Relaxed structures: TiNbMo6

Shear strain was applied to TiNbMo6 between [110] and [001]. The strain is the decrease of the right angle between them, in hundredths of a radian. Indices refer to the conventional cell of the ordered crystal (P4/mmm). On the cubic axes of the simpler crystal in which Ti and Nb aren't told apart, [001] is of the type <100> and [110] is of the type <100>. Only the atoms relaxed in the strained cells.

TiNbMo6 (P4/mmm), relaxed in PBEsol (VASP):
{"group": "P4/mmm", "cell": {"a": 4.445, "c": 6.284}, "sites": [["Mo", "1b", 0, 0, 0.5], ["Mo", "1c", 0.5, 0.5, 0], ["Mo", "4i", 0, 0.5, 0.2489], ["Nb", "1d", 0.5, 0.5, 0.5], ["Ti", "1a", 0, 0, 0]]}

TiNbMo6 (P4/mmm), +1.5% shear strain between [110] and [001], relaxed in r2SCAN (VASP):
{"group": "C2/m", "cell": {"a": 6.336, "b": 6.336, "c": 6.335, "beta": 90.86}, "sites": [["Mo", "2b", 0, 0.5, 0], ["Mo", "2c", 0, 0, 0.5], ["Mo", "8j", 0.2498, 0.2501, 0.2493], ["Nb", "2d", 0, 0.5, 0.5], ["Ti", "2a", 0, 0, 0]]}

TiNbMo6 (P4/mmm), +1.5% shear strain between [110] and [001], relaxed in PBEsol (VASP):
{"group": "C2/m", "cell": {"a": 6.286, "b": 6.286, "c": 6.284, "beta": 90.86}, "sites": [["Mo", "2b", 0, 0.5, 0], ["Mo", "2c", 0, 0, 0.5], ["Mo", "8j", 0.2498, 0.2501, 0.2489], ["Nb", "2d", 0, 0.5, 0.5], ["Ti", "2a", 0, 0, 0]]}

TiNbMo6 (P4/mmm), +3% shear strain between [110] and [001], relaxed in r2SCAN (VASP):
{"group": "C2/m", "cell": {"a": 6.336, "b": 6.336, "c": 6.336, "beta": 91.72}, "sites": [["Mo", "2b", 0, 0.5, 0], ["Mo", "2c", 0, 0, 0.5], ["Mo", "8j", 0.2497, 0.2503, 0.2493], ["Nb", "2d", 0, 0.5, 0.5], ["Ti", "2a", 0, 0, 0]]}

TiNbMo6 (P4/mmm), +3% shear strain between [110] and [001], relaxed in PBEsol (VASP):
{"group": "C2/m", "cell": {"a": 6.287, "b": 6.286, "c": 6.284, "beta": 91.72}, "sites": [["Mo", "2b", 0, 0.5, 0], ["Mo", "2c", 0, 0, 0.5], ["Mo", "8j", 0.2497, 0.2502, 0.2489], ["Nb", "2d", 0, 0.5, 0.5], ["Ti", "2a", 0, 0, 0]]}

TiNbMo6 (P4/mmm), +4.5% shear strain between [110] and [001], relaxed in r2SCAN (VASP):
{"group": "C2/m", "cell": {"a": 6.337, "b": 6.336, "c": 6.337, "beta": 92.58}, "sites": [["Mo", "2b", 0, 0.5, 0], ["Mo", "2c", 0, 0, 0.5], ["Mo", "8j", 0.2496, 0.2504, 0.2493], ["Nb", "2d", 0, 0.5, 0.5], ["Ti", "2a", 0, 0, 0]]}

TiNbMo6 (P4/mmm), +4.5% shear strain between [110] and [001], relaxed in PBEsol (VASP):
{"group": "C2/m", "cell": {"a": 6.288, "b": 6.286, "c": 6.285, "beta": 92.58}, "sites": [["Mo", "2b", 0, 0.5, 0], ["Mo", "2c", 0, 0, 0.5], ["Mo", "8j", 0.2495, 0.2503, 0.2489], ["Nb", "2d", 0, 0.5, 0.5], ["Ti", "2a", 0, 0, 0]]}
